Tetragonal Ba2GdRu4Ge16 from first principles

The starting structure is that of Ba3Ir4Ge16 (I4/mmm), with the Ba on one of its sites replaced by Gd, and Ir replaced by Ru.

VASP relaxed the atoms and the lattice in PBE+U, with PBE PAW potentials (Ge_d, Ru_pv, Ba_sv_GW, Gd), a 520 eV cutoff, Gaussian smearing of 0.1 eV, U = 6 eV on Gd f and 4×4×4 k-points along the computed cell's own vectors. The spins are collinear and spin–orbit coupling is left out, so no moment has an orbital part. An atom's moment is the part within a sphere round it, so the atoms' moments needn't add up to the cell's.

Computing times, on virtual CPUs of a shared Intel Xeon server
Method | k-points | Work | Runs | Total CPU time
PBE+U (VASP) | 4×4×4 | 1 cell of 23 atoms, relaxed | 3 | 6.3 h
A total includes any relaxation, mostly from another method's geometry, and further runs for band edges, spin states, other properties or references, whose cells and meshes can differ.

The PBE+U formation energy is against the pure elements, each relaxed by the same method, and has no fitted corrections. In a test on known compounds, such values lay typically 0.05 eV per atom from measured enthalpies, and over 0.18 in one case of ten. It doesn't show whether the crystal is stable against other compounds.

The crystal is tetragonal, I4/mmm (No. 139), with a = 6.547 Å, c = 22.575 Å. These and the sites are of the conventional cell, and the computed one has 23 atoms.

Element | Site | Position | Spin moment in PBE+U (μB)
Ge | 16m | 0.2394, 0.2394, 0.1264 | 0.00
Ge | 8j | 0.2223, 1/2, 0 | −0.01
Ge | 4e | 0, 0, 0.1983 | 0.00
Ge | 4e | 0, 0, 0.3091 | 0.00
Ru | 8g | 0, 1/2, 0.0878 | −0.02
Ba | 4d | 0, 1/2, 1/4 | 0.00
Gd | 2a | 0, 0, 0 | 6.93

Net spin moment of the 23-atom cell: PBE+U gives 7.08 μB
Formation energy: PBE+U gives −0.241 eV/atom
Volume: PBE+U gives 21.04 Å³ per atom

In PBE+U the state given has parallel spins, and no gap or one of under 0.1 eV. Its spins started with sizes of 7 μB on Gd. The crystal was relaxed from a start with parallel spins. No other order was tried, so the true one is left open. The relaxation kept the symmetry of the atoms and their starting spins. Any distortions of under 0.02 Å were then averaged out.